Magnetic moments of TbEu2Co3Pb (Cmcm)

The starting structure is that of Tb3Co3Ga (Cmcm), with the Tb on one of its sites replaced by Eu, and Ga replaced by Pb.

Method
VASP relaxed the atoms and the lattice in PBE+U, with PBE PAW potentials (Co, Eu, Tb_3, Pb_d), a 520 eV cutoff, Gaussian smearing of 0.1 eV, U = 6 eV on Eu f and 7×7×2 k-points along the computed cell's own vectors. The spins are collinear and spin–orbit coupling is left out, so no moment has an orbital part. An atom's moment is the part within a sphere round it, so the atoms' moments needn't add up to the cell's. In a test, such moments on V to Ni lay typically 0.2 to 0.4 μB from measured ordered moments. In a test, a search of spin orders like the one below ended with antiparallel spins for three in four known antiferromagnets, and with parallel ones for seven in eight ferromagnets.

Computing times, on virtual CPUs of a shared server
Method | k-points | Work | Runs | Total CPU time
PBE+U (VASP) | 7×7×2 | 1 cell of 14 atoms, relaxed | 6 | 130 h
A total includes any relaxation, mostly from another method's geometry, and further runs for band edges, spin states, other properties or references, whose cells and meshes can differ.

The 4f electrons of Tb are frozen in the core, as in Tb³⁺, so no computed moment includes theirs. By Hund's rules the free ion has 9 μB, from spin and orbit together, and a crystal's field can lower that. The PBE+U formation energy is against the pure elements, each relaxed by the same method, and has no fitted corrections. In a test on known compounds, such values lay typically 0.05 eV per atom from measured enthalpies, and over 0.18 in one case of ten. It doesn't show whether the crystal is stable against other compounds.

Structure
The crystal is orthorhombic, Cmcm (No. 63), with a = 4.298 Å, b = 11.173 Å, c = 13.554 Å. These and the sites are of the conventional cell, and the computed one has 14 atoms.

Element | Site | Position | Spin moment in PBE+U, without the 4f electrons of Tb (μB)
Co | 8f | 0, 0.0716, 0.6078 | −1.10
Co | 4c | 0, 0.1717, 3/4 | −1.13
Eu | 8f | 0, 0.2159, 0.1095 | 6.78
Tb | 4c | 0, 0.4931, 1/4 | 0.27
Pb | 4b | 0, 1/2, 0 | 0.00

Results
Net spin moment of the 14-atom cell, without the 4f electrons of Tb: PBE+U gives 23.36 μB
Formation energy: PBE+U gives −0.029 eV/atom
Volume: PBE+U gives 23.24 Å³ per atom

In PBE+U the state given has antiparallel spins that don't cancel, and no gap or one of under 0.1 eV. Its spins started with sizes of 2.5 μB on Co and 7 μB on Eu. The crystal was first relaxed from a start with the spin of Eu opposed to those of the 3d metals, and one other pattern of signs was then tried at that geometry. The first state is the one given. The other had parallel spins, with a net moment of 32.89 μB for this cell, and lay 22 meV per atom of Co or Eu above it. An order that wasn't tried may lie lower. The relaxation kept the symmetry of the atoms and their starting spins. Any distortions of under 0.02 Å were then averaged out.